Trigonal ZrHgS2 from first principles

This crystal was built from ZrHgSe2 (R-3m) by replacing Se by S.

Method
We optimised the atoms and lattice with plane-wave r2SCAN in VASP, keeping the symmetry. We then ran the hybrid HSE06 (VASP) on the result. For comparison we relaxed it with PBEsol (VASP) and the machine-learned potential PET-OMAD-S.

Computing times, on virtual CPUs of a shared Intel Xeon server
Method | k-points | One run
r2SCAN (VASP) | 11×11×11 | 4.4 min on 1 CPU
PBEsol (VASP) | 11×11×11 | 1.7 min on 1 CPU
LAK (VASP) | 11×11×11 | 8.4 min on 1 CPU
revM06 (VASP) | 6×6×6 | 6.9 min on 16 CPUs
HSE06 (VASP) | 6×6×6 | 6.8 min on 16 CPUs
PET-OMAD-S | n/a | under 1 s on 1 CPU
One run is the wall time to compute the 4-atom cell from scratch, at fixed geometry with those k-points, plus any analysis of its bands, orbitals and charges, which differs between methods.

Spin-orbit coupling is left out of the properties listed below, though the crystal holds Hg. The formation energy's elemental references include the S8 molecule.

Structure
The crystal is trigonal (R-3m). Its primitive cell in POSCAR format:
ZrHgS2
1.0
-3.6627 0 0
1.8313 -3.172 0
1.8313 1.0573 8.9582
S Zr Hg
2 1 1
Direct
0.4417 0.2208 0.6625
0.5583 0.7792 0.3375
0 0.5 0.5
0 0 0

Zr has 6 S at 2.57 Å.

Properties
Band gap (eV): r2SCAN gives 0.39, HSE06 gives 0.55, PBEsol gives 0.00
Formation energy (eV/atom): r2SCAN gives −1.333, PBEsol gives −1.147, PET-OMAD-S gives −1.157
Volume per atom (Å³): r2SCAN gives 26.02, PBEsol gives 23.54, PET-OMAD-S gives 23.59
Bulk modulus (GPa): PBEsol gives 25, PET-OMAD-S gives 25
Harmonic-mean electron mass (m_e): r2SCAN gives 0.375
Harmonic-mean hole mass (m_e): r2SCAN gives 0.94
Shear modulus (GPa): PBEsol gives 16, PET-OMAD-S gives 15

In r2SCAN the valence edge is mainly Hg s; the conduction edge is mainly Zr d. revM06 typically makes a semiconductor's gap 1.3 eV too wide. The hybrid revM06 in the program VASP disagrees on the band gap, giving 1.77 eV. MS-B86bl in the program VASP has no result, as it relaxes the parent to another structure.

Stability
At 0 K, r2SCAN finds no imaginary vibration at the zone centre.